Relaxed structures: Co4NiCu

In Co4NiCu, every Co atom was replaced by Rh or Ir. Each began in the structure of Co4NiCu, and the atoms and the lattice relaxed within its symmetry.

Co4NiCu (P3m1), spin-polarized, relaxed in r2SCAN (VASP):
{"group": "P3m1", "cell": {"a": 2.47, "c": 12.288}, "sites": [["Co", "1a", 0, 0, 0.2511], ["Co", "1c", "2/3", "1/3", 0.0901], ["Co", "1c", "2/3", "1/3", 0.4164], ["Co", "1c", "2/3", "1/3", 0.7451], ["Cu", "1a", 0, 0, 0.9177], ["Ni", "1a", 0, 0, 0.5796]]}

Co4NiCu (P3m1), spin-polarized, relaxed in LDA (Quantum ESPRESSO):
{"group": "P3m1", "cell": {"a": 2.429, "c": 11.931}, "sites": [["Co", "1a", 0, 0, 0.2514], ["Co", "1c", "2/3", "1/3", 0.09], ["Co", "1c", "2/3", "1/3", 0.4157], ["Co", "1c", "2/3", "1/3", 0.7446], ["Cu", "1a", 0, 0, 0.9172], ["Ni", "1a", 0, 0, 0.581]]}

Co4NiCu (P3m1), spin-polarized, relaxed in SCAN (VASP):
{"group": "P3m1", "cell": {"a": 2.453, "c": 12.226}, "sites": [["Co", "1a", 0, 0, 0.2509], ["Co", "1c", "2/3", "1/3", 0.0897], ["Co", "1c", "2/3", "1/3", 0.4167], ["Co", "1c", "2/3", "1/3", 0.7454], ["Cu", "1a", 0, 0, 0.9173], ["Ni", "1a", 0, 0, 0.58]]}

Rh4NiCu (P3m1), spin-polarized, relaxed in LDA (Quantum ESPRESSO):
{"group": "P3m1", "cell": {"a": 2.633, "c": 12.558}, "sites": [["Cu", "1a", 0, 0, 0.9124], ["Ni", "1a", 0, 0, 0.5856], ["Rh", "1a", 0, 0, 0.2521], ["Rh", "1c", "2/3", "1/3", 0.0795], ["Rh", "1c", "2/3", "1/3", 0.4249], ["Rh", "1c", "2/3", "1/3", 0.7455]]}

Rh4NiCu (P3m1), spin-polarized, relaxed in TM (VASP):
{"group": "P3m1", "cell": {"a": 2.663, "c": 12.724}, "sites": [["Cu", "1a", 0, 0, 0.9121], ["Ni", "1a", 0, 0, 0.586], ["Rh", "1a", 0, 0, 0.252], ["Rh", "1c", "2/3", "1/3", 0.0797], ["Rh", "1c", "2/3", "1/3", 0.4248], ["Rh", "1c", "2/3", "1/3", 0.7454]]}

Ir4NiCu (P3m1), relaxed in PBEsol (VASP):
{"group": "P3m1", "cell": {"a": 2.686, "c": 12.729}, "sites": [["Cu", "1a", 0, 0, 0.9119], ["Ir", "1a", 0, 0, 0.2526], ["Ir", "1c", "2/3", "1/3", 0.0795], ["Ir", "1c", "2/3", "1/3", 0.426], ["Ir", "1c", "2/3", "1/3", 0.7444], ["Ni", "1a", 0, 0, 0.5855]]}

Ir4NiCu (P3m1), relaxed in LDA (Quantum ESPRESSO):
{"group": "P3m1", "cell": {"a": 2.669, "c": 12.611}, "sites": [["Cu", "1a", 0, 0, 0.9115], ["Ir", "1a", 0, 0, 0.2525], ["Ir", "1c", "2/3", "1/3", 0.0785], ["Ir", "1c", "2/3", "1/3", 0.4266], ["Ir", "1c", "2/3", "1/3", 0.7449], ["Ni", "1a", 0, 0, 0.586]]}

Ir4NiCu (P3m1), relaxed in SCAN (VASP):
{"group": "P3m1", "cell": {"a": 2.655, "c": 12.639}, "sites": [["Cu", "1a", 0, 0, 0.913], ["Ir", "1a", 0, 0, 0.2528], ["Ir", "1c", "2/3", "1/3", 0.0807], ["Ir", "1c", "2/3", "1/3", 0.4252], ["Ir", "1c", "2/3", "1/3", 0.7438], ["Ni", "1a", 0, 0, 0.5845]]}

Ir4NiCu (P3m1), held on the lattice of Co4NiCu, relaxed in r2SCAN (VASP):
{"group": "P3m1", "cell": {"a": 2.47, "c": 12.288}, "sites": [["Cu", "1a", 0, 0, 0.9102], ["Ir", "1a", 0, 0, 0.2515], ["Ir", "1c", "2/3", "1/3", 0.0737], ["Ir", "1c", "2/3", "1/3", 0.4294], ["Ir", "1c", "2/3", "1/3", 0.7469], ["Ni", "1a", 0, 0, 0.5883]]}

Ir4NiCu (P3m1), held on the lattice of Co4NiCu, relaxed in PBEsol (VASP):
{"group": "P3m1", "cell": {"a": 2.457, "c": 12.084}, "sites": [["Cu", "1a", 0, 0, 0.9102], ["Ir", "1a", 0, 0, 0.2514], ["Ir", "1c", "2/3", "1/3", 0.0735], ["Ir", "1c", "2/3", "1/3", 0.4293], ["Ir", "1c", "2/3", "1/3", 0.7472], ["Ni", "1a", 0, 0, 0.5884]]}

Ir4NiCu (P3m1), held on the lattice of Co4NiCu, relaxed in LDA (Quantum ESPRESSO):
{"group": "P3m1", "cell": {"a": 2.429, "c": 11.93}, "sites": [["Cu", "1a", 0, 0, 0.9101], ["Ir", "1a", 0, 0, 0.2514], ["Ir", "1c", "2/3", "1/3", 0.0731], ["Ir", "1c", "2/3", "1/3", 0.4296], ["Ir", "1c", "2/3", "1/3", 0.7474], ["Ni", "1a", 0, 0, 0.5886]]}

Ir4NiCu (P3m1), held on the lattice of Co4NiCu, relaxed in SCAN (VASP):
{"group": "P3m1", "cell": {"a": 2.453, "c": 12.229}, "sites": [["Cu", "1a", 0, 0, 0.9108], ["Ir", "1a", 0, 0, 0.2516], ["Ir", "1c", "2/3", "1/3", 0.0749], ["Ir", "1c", "2/3", "1/3", 0.4282], ["Ir", "1c", "2/3", "1/3", 0.7469], ["Ni", "1a", 0, 0, 0.5877]]}

Ir4NiCu (P3m1), held on the lattice of Co4NiCu, relaxed in TM (VASP):
{"group": "P3m1", "cell": {"a": 2.461, "c": 12.162}, "sites": [["Cu", "1a", 0, 0, 0.9106], ["Ir", "1a", 0, 0, 0.2514], ["Ir", "1c", "2/3", "1/3", 0.074], ["Ir", "1c", "2/3", "1/3", 0.4288], ["Ir", "1c", "2/3", "1/3", 0.7472], ["Ni", "1a", 0, 0, 0.5881]]}
